Relaxed structures: Cu2O3

Films of Cu2O3 with (010) faces were cut to different thicknesses. Each has the bulk's composition, and bare surfaces. The in-plane lattice was held at the bulk's, and all atoms relaxed.

Cu2O3 (Fdd2), relaxed in HSE06:
{"group": "Fdd2", "cell": {"a": 9.547, "b": 11.667, "c": 3.587}, "sites": [["Cu", "16b", 0.1161, 0.2033, 0.9984], ["O", "8a", 0, 0, 0.0584], ["O", "16b", 0.0176, 0.3314, 0.1304]]}

Cu2O3 (Fdd2), relaxed in r2SCAN+D3(BJ) (doubtful: it relaxed to a cell whose proportions differ from the given one's by over 8%):
{"group": "Fdd2", "cell": {"a": 9.557, "b": 11.901, "c": 3.386}, "sites": [["Cu", "16b", 0.1168, 0.297, 0.5011], ["O", "8a", 0, 0, 0.9187], ["O", "16b", 0.0184, 0.1681, 0.3815]]}

The (010) surface of Cu2O3 (Fdd2), 5.9 Å film, relaxed in HSE06:
10
Lattice="3.5854 0 0 -1.7927 4.7737 0 0 0 17.9201" pbc="T T F"
O -0.415 2.446 6.604
Cu 0.864 1.352 7.091
O 0.135 4.751 7.178
Cu -0.886 3.503 7.947
O 1.436 2.269 8.558
O -1.253 4.656 9.362
Cu 1.803 1.116 9.973
O -0.762 2.364 10.742
Cu 1.761 3.739 10.829
O 2.274 0.059 11.316

The (010) surface of Cu2O3 (Fdd2), 5.9 Å film, relaxed in PBEsol:
10
Lattice="3.4269 0 0 -1.7135 4.7838 0 0 0 17.9201" pbc="T T F"
O -0.455 2.432 6.558
Cu 0.85 1.344 7.041
O 0.193 4.737 7.078
Cu -0.851 3.528 7.934
O 1.346 2.311 8.588
O -1.225 4.703 9.332
Cu 1.72 1.136 9.986
O -0.663 2.345 10.842
Cu 1.706 3.735 10.879
O 2.115 0.04 11.362

The (010) surface of Cu2O3 (Fdd2), 5.9 Å film, relaxed in r2SCAN:
10
Lattice="3.4443 0 0 -1.7221 4.7885 0 0 0 17.9201" pbc="T T F"
O -0.446 2.444 6.562
Cu 0.837 1.342 7.053
O 0.195 4.758 7.121
Cu -0.853 3.527 7.933
O 1.356 2.296 8.575
O -1.227 4.69 9.345
Cu 1.73 1.132 9.987
O -0.666 2.364 10.799
Cu 1.698 3.736 10.867
O 2.137 0.049 11.358

The (010) surface of Cu2O3 (Fdd2), 5.9 Å film, relaxed in r2SCAN+D3(BJ):
10
Lattice="3.3858 0 0 -1.6929 4.7779 0 0 0 17.9201" pbc="T T F"
O -0.459 2.443 6.548
Cu 0.818 1.331 7.038
O 0.222 4.751 7.12
Cu -0.836 3.522 7.93
O 1.325 2.287 8.574
O -1.214 4.676 9.346
Cu 1.703 1.133 9.99
O -0.625 2.362 10.8
Cu 1.665 3.72 10.882
O 2.081 0.054 11.373

The (010) surface of Cu2O3 (Fdd2), 8.9 Å film, relaxed in HSE06:
15
Lattice="3.5854 0 0 -1.7927 4.7737 0 0 0 20.892" pbc="T T F"
O -0.443 2.435 6.631
Cu 0.825 1.313 7.093
O 0.109 4.726 7.214
Cu -0.896 3.473 8.002
O 1.41 2.212 8.549
O -1.263 4.621 9.457
Cu 1.831 1.097 9.944
O -0.641 2.387 10.446
Cu 1.831 3.677 10.948
O 2.322 0.153 11.435
O 1.41 2.562 12.343
Cu 2.689 1.301 12.89
O 0.109 0.048 13.678
Cu 0.825 3.46 13.799
O -0.443 2.339 14.261

The (010) surface of Cu2O3 (Fdd2), 8.9 Å film, relaxed in PBEsol:
15
Lattice="3.4269 0 0 -1.7135 4.7838 0 0 0 20.892" pbc="T T F"
O -0.478 2.423 6.545
Cu 0.793 1.288 7.007
O 0.16 4.702 7.102
Cu -0.867 3.476 7.964
O 1.321 2.223 8.529
O -1.235 4.634 9.42
Cu 1.766 1.103 9.933
O -0.528 2.392 10.446
Cu 1.766 3.681 10.959
O 2.192 0.15 11.472
O 1.321 2.561 12.363
Cu 2.56 1.308 12.928
O 0.16 0.082 13.79
Cu 0.793 3.496 13.885
O -0.478 2.361 14.347

The (010) surface of Cu2O3 (Fdd2), 8.9 Å film, relaxed in r2SCAN:
15
Lattice="3.4443 0 0 -1.7221 4.7885 0 0 0 20.892" pbc="T T F"
O -0.469 2.428 6.556
Cu 0.79 1.288 7.025
O 0.168 4.724 7.145
Cu -0.865 3.479 7.963
O 1.332 2.218 8.523
O -1.24 4.631 9.425
Cu 1.764 1.105 9.935
O -0.555 2.394 10.446
Cu 1.764 3.683 10.957
O 2.205 0.157 11.467
O 1.332 2.57 12.368
Cu 2.579 1.31 12.929
O 0.168 0.065 13.747
Cu 0.79 3.5 13.867
O -0.469 2.361 14.336

The (010) surface of Cu2O3 (Fdd2), 8.9 Å film, relaxed in r2SCAN+D3(BJ):
15
Lattice="3.3858 0 0 -1.6929 4.7779 0 0 0 20.892" pbc="T T F"
O -0.479 2.422 6.538
Cu 0.772 1.273 7.007
O 0.197 4.712 7.142
Cu -0.847 3.469 7.957
O 1.299 2.208 8.516
O -1.228 4.615 9.421
Cu 1.732 1.105 9.933
O -0.528 2.389 10.446
Cu 1.732 3.673 10.959
O 2.158 0.163 11.471
O 1.299 2.57 12.376
Cu 2.539 1.309 12.935
O 0.197 0.066 13.75
Cu 0.772 3.505 13.885
O -0.479 2.356 14.354

The (010) surface of Cu2O3 (Fdd2), 11.9 Å film, relaxed in HSE06:
20
Lattice="3.5854 0 0 -1.7927 4.7737 0 0 0 23.8638" pbc="T T F"
O -0.459 2.456 6.658
Cu 0.807 1.333 7.118
O 0.093 4.746 7.247
Cu -0.912 3.491 8.033
O 1.391 2.234 8.573
O -1.275 4.627 9.496
Cu 1.817 1.115 9.96
O -0.648 2.396 10.478
Cu 1.833 3.682 11.003
O 2.308 0.175 11.437
O 1.411 2.562 12.427
Cu 2.729 1.295 12.861
O 0.249 0.009 13.386
Cu 0.921 3.502 13.904
O -0.378 2.24 14.368
O 0.495 4.621 15.291
Cu -0.015 1.104 15.831
O 0.989 2.36 16.617
Cu -0.089 3.719 16.745
O 0.437 0.069 17.206

The (010) surface of Cu2O3 (Fdd2), 11.9 Å film, relaxed in PBEsol:
20
Lattice="3.4269 0 0 -1.7135 4.7838 0 0 0 23.8638" pbc="T T F"
O -0.501 2.453 6.544
Cu 0.773 1.318 7.004
O 0.139 4.732 7.107
Cu -0.888 3.503 7.968
O 1.298 2.253 8.527
O -1.248 4.645 9.433
Cu 1.753 1.131 9.918
O -0.534 2.406 10.462
Cu 1.768 3.694 10.991
O 2.178 0.176 11.434
O 1.321 2.568 12.43
Cu 2.625 1.303 12.873
O 0.323 0.014 13.402
Cu 0.896 3.522 13.945
O -0.392 2.253 14.431
O 0.441 4.645 15.337
Cu -0.031 1.111 15.896
O 0.996 2.34 16.756
Cu -0.084 3.71 16.86
O 0.356 0.061 17.32

The (010) surface of Cu2O3 (Fdd2), 11.9 Å film, relaxed in r2SCAN:
20
Lattice="3.4443 0 0 -1.7221 4.7885 0 0 0 23.8638" pbc="T T F"
O -0.487 2.456 6.556
Cu 0.77 1.314 7.025
O 0.152 4.753 7.153
Cu -0.882 3.504 7.967
O 1.311 2.248 8.522
O -1.251 4.643 9.438
Cu 1.752 1.132 9.923
O -0.559 2.409 10.458
Cu 1.766 3.696 10.988
O 2.189 0.183 11.432
O 1.328 2.577 12.432
Cu 2.627 1.302 12.876
O 0.302 0.015 13.406
Cu 0.891 3.526 13.941
O -0.39 2.249 14.425
O 0.45 4.642 15.342
Cu -0.021 1.11 15.897
O 1.013 2.358 16.711
Cu -0.092 3.708 16.839
O 0.374 0.062 17.308

The (010) surface of Cu2O3 (Fdd2), 11.9 Å film, relaxed in r2SCAN+D3(BJ):
20
Lattice="3.3858 0 0 -1.6929 4.7779 0 0 0 23.8638" pbc="T T F"
O -0.497 2.454 6.534
Cu 0.751 1.302 7.004
O 0.181 4.745 7.147
Cu -0.864 3.496 7.957
O 1.279 2.24 8.511
O -1.238 4.627 9.43
Cu 1.721 1.133 9.916
O -0.532 2.404 10.457
Cu 1.736 3.688 10.987
O 2.142 0.189 11.43
O 1.296 2.578 12.433
Cu 2.582 1.299 12.877
O 0.315 0.015 13.407
Cu 0.874 3.522 13.948
O -0.392 2.238 14.434
O 0.433 4.629 15.352
Cu -0.017 1.108 15.907
O 1.027 2.356 16.716
Cu -0.095 3.691 16.86
O 0.349 0.065 17.33

The (010) surface of Cu2O3 (Fdd2), 14.9 Å film, relaxed in HSE06:
25
Lattice="3.5854 0 0 -1.7927 4.7737 0 0 0 26.8357" pbc="T T F"
O -0.469 2.436 6.685
Cu 0.797 1.312 7.146
O 0.082 4.726 7.274
Cu -0.922 3.47 8.06
O 1.381 2.214 8.601
O -1.285 4.605 9.522
Cu 1.807 1.094 9.986
O -0.658 2.373 10.511
Cu 1.824 3.663 11.033
O 2.296 0.152 11.461
O 1.406 2.556 12.467
Cu 2.723 1.276 12.877
O 0.251 0 13.418
Cu 0.931 3.497 13.959
O -0.387 2.217 14.369
O 0.504 4.622 15.374
Cu 0.031 1.111 15.803
O 1.135 2.401 16.325
Cu 0.015 3.68 16.849
O 0.508 0.169 17.313
O -0.412 2.56 18.235
Cu 0.87 1.303 18.776
O 1.875 0.048 19.562
Cu -0.996 3.461 19.69
O 1.323 2.338 20.151

The (010) surface of Cu2O3 (Fdd2), 14.9 Å film, relaxed in PBEsol:
25
Lattice="3.4269 0 0 -1.7135 4.7838 0 0 0 26.8357" pbc="T T F"
O -0.515 2.424 6.545
Cu 0.758 1.288 7.006
O 0.126 4.703 7.108
Cu -0.901 3.474 7.968
O 1.285 2.226 8.529
O -1.26 4.615 9.433
Cu 1.741 1.101 9.918
O -0.546 2.373 10.472
Cu 1.757 3.668 10.994
O 2.165 0.146 11.431
O 1.315 2.56 12.443
Cu 2.619 1.275 12.859
O 0.325 0 13.418
Cu 0.906 3.509 13.977
O -0.399 2.224 14.392
O 0.451 4.638 15.404
Cu 0.044 1.116 15.842
O 1.167 2.411 16.364
Cu 0.027 3.683 16.918
O 0.453 0.169 17.403
O -0.428 2.558 18.307
Cu 0.812 1.31 18.868
O 1.839 0.081 19.728
Cu -0.956 3.495 19.829
O 1.198 2.36 20.29

The (010) surface of Cu2O3 (Fdd2), 14.9 Å film, relaxed in r2SCAN:
25
Lattice="3.4443 0 0 -1.7221 4.7885 0 0 0 26.8357" pbc="T T F"
O -0.499 2.429 6.557
Cu 0.758 1.286 7.027
O 0.14 4.724 7.152
Cu -0.893 3.476 7.968
O 1.3 2.221 8.525
O -1.261 4.613 9.439
Cu 1.742 1.103 9.923
O -0.57 2.378 10.468
Cu 1.757 3.67 10.992
O 2.178 0.153 11.43
O 1.323 2.567 12.445
Cu 2.623 1.275 12.863
O 0.305 0 13.418
Cu 0.901 3.513 13.972
O -0.399 2.221 14.39
O 0.456 4.636 15.405
Cu 0.035 1.118 15.844
O 1.153 2.411 16.368
Cu 0.02 3.686 16.913
O 0.461 0.175 17.397
O -0.422 2.568 18.311
Cu 0.829 1.312 18.868
O 1.862 0.064 19.684
Cu -0.965 3.503 19.809
O 1.223 2.36 20.278

The (010) surface of Cu2O3 (Fdd2), 14.9 Å film, relaxed in r2SCAN+D3(BJ):
25
Lattice="3.3858 0 0 -1.6929 4.7779 0 0 0 26.8357" pbc="T T F"
O -0.508 2.424 6.532
Cu 0.742 1.273 7.002
O 0.171 4.716 7.145
Cu -0.874 3.467 7.954
O 1.269 2.212 8.51
O -1.248 4.597 9.427
Cu 1.71 1.104 9.913
O -0.542 2.372 10.463
Cu 1.727 3.661 10.987
O 2.131 0.157 11.426
O 1.29 2.567 12.442
Cu 2.576 1.271 12.861
O 0.317 0 13.418
Cu 0.883 3.507 13.975
O -0.403 2.211 14.393
O 0.438 4.621 15.41
Cu 0.034 1.117 15.849
O 1.151 2.406 16.373
Cu 0.017 3.674 16.922
O 0.445 0.181 17.409
O -0.424 2.566 18.325
Cu 0.819 1.311 18.881
O 1.864 0.062 19.69
Cu -0.951 3.505 19.833
O 1.185 2.354 20.303
